Relaxed structures: In3GaP2Sb2

Biaxial strain was applied to In3GaP2Sb2 in the (100) plane. Positive strain is tensile. Indices refer to the conventional cell of the ordered crystal (C2). On the tetragonal axes of the simpler crystal in which Ga and In aren't told apart, (100) is of the type {001}. The atoms and the rest of the lattice relaxed, so that the only stress is the imposed one.

In3GaP2Sb2 (C2), relaxed in r2SCAN:
{"group": "C2", "cell": {"a": 13.542, "b": 6.133, "c": 6.12, "beta": 116.27}, "sites": [["Ga", "2b", 0, 0.1609, 0.5], ["In", "2a", 0, 0.5917, 0], ["In", "4c", 0.2498, 0.1215, 0.2837], ["P", "4c", 0.1195, 0.3635, 0.3819], ["Sb", "4c", 0.1205, 0.8886, 0.8575]]}

In3GaP2Sb2 (C2), +1% biaxial strain in the (100) plane, relaxed in r2SCAN:
{"group": "C2", "cell": {"a": 13.456, "b": 6.194, "c": 6.182, "beta": 116.75}, "sites": [["Ga", "2b", 0, 0.1608, 0.5], ["In", "2a", 0, 0.592, 0], ["In", "4c", 0.2498, 0.1216, 0.2835], ["P", "4c", 0.1195, 0.3635, 0.3818], ["Sb", "4c", 0.1205, 0.8885, 0.8575]]}

In3GaP2Sb2 (C2), +1% biaxial strain in the (100) plane, relaxed in PBEsol:
{"group": "C2", "cell": {"a": 13.38, "b": 6.165, "c": 6.152, "beta": 116.8}, "sites": [["Ga", "2b", 0, 0.1616, 0.5], ["In", "2a", 0, 0.5918, 0], ["In", "4c", 0.2498, 0.1213, 0.2839], ["P", "4c", 0.1197, 0.3638, 0.3814], ["Sb", "4c", 0.1204, 0.8883, 0.8573]]}

In3GaP2Sb2 (C2), +1% biaxial strain in the (100) plane, relaxed in HSE06:
{"group": "C2", "cell": {"a": 13.454, "b": 6.19, "c": 6.179, "beta": 116.77}, "sites": [["Ga", "2b", 0, 0.1604, 0.5], ["In", "2a", 0, 0.5921, 0], ["In", "4c", 0.2499, 0.1217, 0.2831], ["P", "4c", 0.1199, 0.3641, 0.3814], ["Sb", "4c", 0.1206, 0.8879, 0.8582]]}

In3GaP2Sb2 (C2), +2% biaxial strain in the (100) plane, relaxed in r2SCAN:
{"group": "C2", "cell": {"a": 13.369, "b": 6.255, "c": 6.243, "beta": 117.24}, "sites": [["Ga", "2b", 0, 0.1607, 0.5], ["In", "2a", 0, 0.5922, 0], ["In", "4c", 0.2498, 0.1216, 0.2833], ["P", "4c", 0.1195, 0.3635, 0.3818], ["Sb", "4c", 0.1205, 0.8885, 0.8575]]}

In3GaP2Sb2 (C2), +2% biaxial strain in the (100) plane, relaxed in PBEsol:
{"group": "C2", "cell": {"a": 13.293, "b": 6.226, "c": 6.213, "beta": 117.31}, "sites": [["Ga", "2b", 0, 0.1615, 0.5], ["In", "2a", 0, 0.5921, 0], ["In", "4c", 0.2498, 0.1213, 0.2837], ["P", "4c", 0.1197, 0.3637, 0.3813], ["Sb", "4c", 0.1204, 0.8882, 0.8573]]}

In3GaP2Sb2 (C2), +2% biaxial strain in the (100) plane, relaxed in HSE06:
{"group": "C2", "cell": {"a": 13.369, "b": 6.252, "c": 6.24, "beta": 117.26}, "sites": [["Ga", "2b", 0, 0.1603, 0.5], ["In", "2a", 0, 0.5924, 0], ["In", "4c", 0.2498, 0.1217, 0.2829], ["P", "4c", 0.1199, 0.3641, 0.3814], ["Sb", "4c", 0.1206, 0.8878, 0.8583]]}

In3GaP2Sb2 (C2), +3% biaxial strain in the (100) plane, relaxed in r2SCAN:
{"group": "C2", "cell": {"a": 13.281, "b": 6.317, "c": 6.304, "beta": 117.74}, "sites": [["Ga", "2b", 0, 0.1606, 0.5], ["In", "2a", 0, 0.5925, 0], ["In", "4c", 0.2498, 0.1216, 0.2831], ["P", "4c", 0.1195, 0.3635, 0.3817], ["Sb", "4c", 0.1205, 0.8884, 0.8575]]}

In3GaP2Sb2 (C2), +3% biaxial strain in the (100) plane, relaxed in PBEsol:
{"group": "C2", "cell": {"a": 13.199, "b": 6.287, "c": 6.274, "beta": 117.82}, "sites": [["Ga", "2b", 0, 0.1614, 0.5], ["In", "2a", 0, 0.5923, 0], ["In", "4c", 0.2498, 0.1213, 0.2835], ["P", "4c", 0.1196, 0.3637, 0.3813], ["Sb", "4c", 0.1204, 0.8881, 0.8573]]}

In3GaP2Sb2 (C2), +3% biaxial strain in the (100) plane, relaxed in HSE06:
{"group": "C2", "cell": {"a": 13.284, "b": 6.313, "c": 6.301, "beta": 117.75}, "sites": [["Ga", "2b", 0, 0.1602, 0.5], ["In", "2a", 0, 0.5926, 0], ["In", "4c", 0.2498, 0.1218, 0.2827], ["P", "4c", 0.1199, 0.3641, 0.3813], ["Sb", "4c", 0.1206, 0.8877, 0.8583]]}

In3GaP2Sb2 (C2), +3% biaxial strain in the (100) plane, other dimensions held, relaxed in r2SCAN:
{"group": "C2", "cell": {"a": 13.623, "b": 6.317, "c": 6.304, "beta": 116.95}, "sites": [["Ga", "2b", 0, 0.1604, 0.5], ["In", "2a", 0, 0.5921, 0], ["In", "4c", 0.2499, 0.1219, 0.2828], ["P", "4c", 0.1197, 0.3636, 0.382], ["Sb", "4c", 0.1206, 0.8883, 0.858]]}

In3GaP2Sb2 (C2), +3% biaxial strain in the (100) plane, other dimensions held, relaxed in PBEsol:
{"group": "C2", "cell": {"a": 13.55, "b": 6.287, "c": 6.274, "beta": 116.98}, "sites": [["Ga", "2b", 0, 0.1611, 0.5], ["In", "2a", 0, 0.5918, 0], ["In", "4c", 0.2498, 0.1217, 0.2833], ["P", "4c", 0.1198, 0.3638, 0.3816], ["Sb", "4c", 0.1205, 0.888, 0.8579]]}

In3GaP2Sb2 (C2), +3% biaxial strain in the (100) plane, other dimensions held, relaxed in HSE06:
{"group": "C2", "cell": {"a": 13.617, "b": 6.313, "c": 6.301, "beta": 116.97}, "sites": [["Ga", "2b", 0, 0.16, 0.5], ["In", "2a", 0, 0.5923, 0], ["In", "4c", 0.2499, 0.122, 0.2825], ["P", "4c", 0.12, 0.3642, 0.3816], ["Sb", "4c", 0.1207, 0.8876, 0.8587]]}
